Relaxed structures: WMoN2

In WMoN2, every Mo atom was replaced by Al or Ru. Each began in the structure of WMoN2, and the atoms and the lattice relaxed within its symmetry.

WAlN2 (P3m1), relaxed in PBE:
{"group": "P3m1", "cell": {"a": 5.787, "c": 5.385}, "sites": [["Al", "1b", "1/3", "2/3", 0.9997], ["Al", "3d", 0.3303, 0.1652, 0.4773], ["N", "1a", 0, 0, 0.2803], ["N", "1c", "2/3", "1/3", 0.6889], ["N", "3d", 0.0031, 0.5016, 0.2535], ["N", "3d", 0.1702, 0.3403, 0.7527], ["W", "1b", "1/3", "2/3", 0.5002], ["W", "3d", 0.3627, 0.1814, 0.9781]]}

WRuN2 (P3m1), relaxed in PBE:
{"group": "P3m1", "cell": {"a": 5.775, "c": 5.669}, "sites": [["N", "1a", 0, 0, 0.2015], ["N", "1c", "2/3", "1/3", 0.7213], ["N", "3d", 0.015, 0.5075, 0.233], ["N", "3d", 0.1621, 0.3241, 0.7434], ["Ru", "1b", "1/3", "2/3", 0.9598], ["Ru", "3d", 0.33, 0.165, 0.5189], ["W", "1b", "1/3", "2/3", 0.4698], ["W", "3d", 0.3554, 0.1777, 0.0053]]}
